Relaxed structures: TiGaCl6

One point defect at a time was put into a sheet of TiGaCl6: Cl vacancy; Ti vacancy; Cl-on-Ga antisite. The perfect cell has 32 atoms. Its lattice was held, and the atoms relaxed.

A sheet of TiGaCl6, spin-polarized, relaxed in PBE:
32
Lattice="12.5459 0 0 -6.273 10.8651 0 0 0 15.7427" pbc="T T F"
Cl -1.145 2.003 6.498
Cl 5.128 2.003 6.498
Cl 1.974 3.439 6.498
Cl 8.247 3.439 6.498
Cl -0.829 5.423 6.498
Cl 5.444 5.423 6.498
Cl -4.282 7.436 6.498
Cl 1.991 7.436 6.498
Cl -1.162 8.872 6.498
Cl 5.111 8.872 6.498
Cl -3.965 10.855 6.498
Cl 2.308 10.855 6.498
Ga 3.136 1.811 7.871
Ga 9.409 1.811 7.871
Ti 0 3.622 7.871
Ti 6.273 3.622 7.871
Ga 0 7.243 7.871
Ga 6.273 7.243 7.871
Ti -3.136 9.054 7.871
Ti 3.136 9.054 7.871
Cl 1.145 2.003 9.245
Cl 7.418 2.003 9.245
Cl -1.974 3.439 9.245
Cl 4.299 3.439 9.245
Cl 0.829 5.423 9.245
Cl 7.102 5.423 9.245
Cl -1.991 7.436 9.245
Cl 4.282 7.436 9.245
Cl -5.111 8.872 9.245
Cl 1.162 8.872 9.245
Cl -2.308 10.855 9.245
Cl 3.965 10.855 9.245

A neutral Ti vacancy in a sheet of TiGaCl6, 32-atom cell, relaxed in PBE:
31
Lattice="12.5459 0 0 -6.273 10.8651 0 0 0 15.7427" pbc="T T F"
Cl -1.054 1.847 6.182
Cl 2.063 3.596 6.182
Cl -1.01 5.421 6.182
Cl 5.492 2.114 6.274
Cl -1.441 9.132 6.274
Cl 2.221 10.484 6.274
Cl 5.561 5.387 6.501
Cl -4.309 7.555 6.501
Cl 5.021 8.788 6.501
Cl 2.312 0.229 6.742
Cl 8.452 3.316 6.742
Cl 1.782 7.32 6.742
Ga 2.284 2.303 7.871
Ga 10.262 2.303 7.871
Ti 6.273 3.424 7.871
Ga 0 6.259 7.871
Ga 6.273 7.243 7.871
Ti -2.965 9.153 7.871
Ti 2.965 9.153 7.871
Cl 10.234 0.229 9.001
Cl 4.094 3.316 9.001
Cl -1.782 7.32 9.001
Cl 6.985 5.387 9.242
Cl 4.309 7.555 9.242
Cl -5.021 8.788 9.242
Cl 7.053 2.114 9.468
Cl 1.441 9.132 9.468
Cl -2.221 10.484 9.468
Cl 1.054 1.847 9.56
Cl -2.063 3.596 9.56
Cl 1.01 5.421 9.56

A neutral Cl-on-Ga antisite in a sheet of TiGaCl6, 32-atom cell, spin-polarized, relaxed in PBE:
32
Lattice="12.5459 0 0 -6.273 10.8651 0 0 0 15.7427" pbc="T T F"
Cl 5.507 2.361 6.307
Cl 1.475 3.589 6.307
Cl -3.845 10.348 6.307
Cl 8.617 0.002 6.493
Cl 8.44 3.563 6.533
Cl -1.033 5.528 6.533
Cl 8.275 7.207 6.533
Cl 1.962 7.462 6.493
Cl 5.103 8.834 6.493
Cl 11.353 1.95 6.555
Cl 5.422 5.491 6.555
Cl -1.092 8.856 6.555
Cl 3.136 1.811 7.871
Ga 9.409 1.873 7.871
Ti -0.064 3.659 7.871
Ti 6.337 3.659 7.871
Ga -0.054 7.212 7.871
Ga 6.327 7.212 7.871
Ti -3.136 8.98 7.871
Ti 3.136 9.054 7.871
Cl 7.466 1.95 9.188
Cl 10.379 3.563 9.21
Cl 0.851 5.491 9.188
Cl 7.305 5.528 9.21
Cl -2.002 7.207 9.21
Cl 7.365 8.856 9.188
Cl 10.202 0.002 9.25
Cl 4.311 7.462 9.25
Cl 1.17 8.834 9.25
Cl 0.766 2.361 9.436
Cl 4.798 3.589 9.436
Cl -2.428 10.348 9.436
